Relaxed structures: NaInSe2

Films of NaInSe2 with (11-20) faces were cut to different thicknesses. Each has the bulk's composition, and bare surfaces. The in-plane lattice was held at the bulk's, and all atoms relaxed.

The (11-20) surface of NaInSe2 (R-3m), 4.0 Å film, relaxed in PBEsol (VASP):
8
Lattice="7.3355 0 0 -2.1511 6.5353 0 0 0 14.9834" pbc="T T F"
Se 0.934 2.032 6.245
Se 4.251 4.503 6.245
Na 3.668 0 6.726
In -1.076 3.268 7.415
In 0 0 7.568
Na 2.592 3.268 8.257
Se 5.326 1.235 8.738
Se -0.142 5.3 8.738

The (11-20) surface of NaInSe2 (R-3m), 6.0 Å film, relaxed in PBEsol (VASP):
12
Lattice="7.3355 0 0 -2.1511 6.5353 0 0 0 16.9667" pbc="T T F"
Na 3.668 0 6.346
Se 0.854 1.696 6.419
Se 4.33 4.839 6.419
In -1.076 3.268 6.856
In 0 0 8.483
Se 4.97 1.451 8.483
Na 2.592 3.268 8.483
Se 0.214 5.084 8.483
In -1.076 3.268 10.11
Se 0.854 1.696 10.548
Se 4.33 4.839 10.548
Na 3.668 0 10.621

The (11-20) surface of NaInSe2 (R-3m), 7.9 Å film, relaxed in PBEsol (VASP):
16
Lattice="7.3355 0 0 -2.1511 6.5353 0 0 0 18.9501" pbc="T T F"
Se 0.89 2.02 6.046
Se 4.294 4.516 6.046
Na 3.668 0 6.367
In -1.076 3.268 7.221
In 0 0 7.423
Na 2.592 3.268 8.142
Se 5.233 1.209 8.462
Se -0.049 5.326 8.462
Se 1.027 2.058 10.488
Se 4.157 4.477 10.488
Na 3.668 0 10.808
In -1.076 3.268 11.527
In 0 0 11.729
Na 2.592 3.268 12.583
Se 5.37 1.248 12.904
Se -0.185 5.287 12.904
